Relaxed structures: Zn3N2

A uniaxial stress strained Zn3N2 along [001]. Positive strain is tensile. The atoms and the rest of the lattice relaxed, so that the only stress is the imposed one.

Zn3N2 (started in Fmmm), relaxed in PBEsol (VASP) (doubtful: it relaxed to a cell whose proportions differ from the given one's by over 8%):
{"group": "I4/mmm", "cell": {"a": 3.074, "c": 12.195}, "sites": [["N", "4e", 0, 0, 0.1508], ["Zn", "2a", 0, 0, 0], ["Zn", "4e", 0, 0, 0.3264]]}

Zn3N2 (Fmmm), -1.2% uniaxial strain along [001], relaxed in r2SCAN (VASP):
{"group": "Fmmm", "cell": {"a": 4.378, "b": 4.391, "c": 12.07}, "sites": [["N", "8i", 0, 0, 0.1515], ["Zn", "4a", 0, 0, 0], ["Zn", "8i", 0, 0, 0.3264]]}

Zn3N2 (Fmmm), -1.2% uniaxial strain along [001], relaxed in PBEsol (VASP) (doubtful: it relaxed to a cell whose proportions differ from the given one's by over 8%):
{"group": "Fmmm", "cell": {"a": 4.359, "b": 4.364, "c": 12.05}, "sites": [["N", "8i", 0, 0, 0.1516], ["Zn", "4a", 0, 0, 0], ["Zn", "8i", 0, 0, 0.3268]]}

Zn3N2 (Fmmm), -2.4% uniaxial strain along [001], relaxed in r2SCAN (VASP):
{"group": "Fmmm", "cell": {"a": 4.393, "b": 4.404, "c": 11.924}, "sites": [["N", "8i", 0, 0, 0.1523], ["Zn", "4a", 0, 0, 0], ["Zn", "8i", 0, 0, 0.3271]]}

Zn3N2 (Fmmm), -2.4% uniaxial strain along [001], relaxed in PBEsol (VASP) (doubtful: it relaxed to a cell whose proportions differ from the given one's by over 8%):
{"group": "Fmmm", "cell": {"a": 4.375, "b": 4.378, "c": 11.903}, "sites": [["N", "8i", 0, 0, 0.1525], ["Zn", "4a", 0, 0, 0], ["Zn", "8i", 0, 0, 0.3273]]}

Zn3N2 (Fmmm), -3.6% uniaxial strain along [001], relaxed in r2SCAN (VASP):
{"group": "Fmmm", "cell": {"a": 4.408, "b": 4.419, "c": 11.777}, "sites": [["N", "8i", 0, 0, 0.3468], ["Zn", "4b", 0, 0, 0.5], ["Zn", "8i", 0, 0, 0.1722]]}

Zn3N2 (Fmmm), -3.6% uniaxial strain along [001], relaxed in PBEsol (VASP) (doubtful: it relaxed to a cell whose proportions differ from the given one's by over 8%):
{"group": "Fmmm", "cell": {"a": 4.391, "b": 4.393, "c": 11.757}, "sites": [["N", "8i", 0, 0, 0.1534], ["Zn", "4a", 0, 0, 0], ["Zn", "8i", 0, 0, 0.3282]]}

Zn3N2 (Fmmm), -3.6% uniaxial strain along [001], other dimensions held, relaxed in r2SCAN (VASP):
{"group": "Fmmm", "cell": {"a": 4.364, "b": 4.377, "c": 11.777}, "sites": [["N", "8i", 0, 0, 0.153], ["Zn", "4a", 0, 0, 0], ["Zn", "8i", 0, 0, 0.328]]}

Zn3N2 (Fmmm), -3.6% uniaxial strain along [001], other dimensions held, relaxed in PBEsol (VASP) (doubtful: it relaxed to a cell whose proportions differ from the given one's by over 8%):
{"group": "Fmmm", "cell": {"a": 4.341, "b": 4.352, "c": 11.757}, "sites": [["N", "8i", 0, 0, 0.1533], ["Zn", "4a", 0, 0, 0], ["Zn", "8i", 0, 0, 0.3286]]}
